Ba4Sr6PdPt (Pmmm)

This crystal was modelled from Ba2Sr3Pd (Immm) by making a 1 + 1 superlattice of Pd and Pt (001) planes (on the ordered crystal's own axes).

How was it computed?
r2SCAN: meta-GGA DFT (VASP), gave the structure
PBEsol: plane-wave DFT (VASP), relaxed for itself
MACE-MPA-0: machine-learned potential, relaxed for itself
LDA (VWN): all-electron DFT (FLEUR), at the r2SCAN geometry

Computing times, on virtual CPUs of a shared Intel Xeon server
Method | k-points | One run
r2SCAN (VASP) | 7×5×2 | not given
r2SCAN (GPAW) | 7×5×2 | 9.1 min on 8 CPUs
PBEsol (VASP) | 7×5×2 | not given
LDA (VWN) (FLEUR) | 7×5×2 | not given
MS-PBEl (VASP) | 7×5×2 | not given
MACE-MPA-0 | n/a | under 1 s on 1 CPU
One run is the wall time to compute the 12-atom cell from scratch, at fixed geometry with those k-points, plus any analysis of its bands, orbitals and charges, which differs between methods.

The density of states is a broadened average over interpolated bands, and can be 20% or more from the value at the Fermi level itself. The k-mesh alone can make changes of about 3% in the density of states, so its trend here is hardly resolved.

Where are the atoms?
The crystal is orthorhombic, Pmmm (No. 47), with a = 4.503 Å, b = 6.020 Å, c = 22.561 Å. Its sites are Sr 1a (0, 0, 0), 1h (1/2, 1/2, 1/2), 2q (0, 0, 0.4086), 2t (1/2, 1/2, 0.0892); Pt 1e (0, 1/2, 0); Pd 1d (1/2, 0, 1/2); Ba 2q (0, 0, 0.1966), 2t (1/2, 1/2, 0.3048).

What is known of its stability?
At 0 K, MACE-MPA-0 finds no imaginary vibration in a supercell of 48 atoms.

What does the calculation predict?
Method | Formation energy (eV/atom) | Volume per atom (Å³) | Bulk modulus (GPa) | Density of states within 0.4 eV of E_F (states/eV per atom)
r2SCAN | −0.294 | 50.97 | n/a | 0.96
PBEsol | −0.250 | 47.33 | n/a | 1.02
MACE-MPA-0 | −0.289 | 49.92 | 15 | n/a
LDA (VWN) | n/a | n/a | n/a | 1.04

It has no band gap in r2SCAN.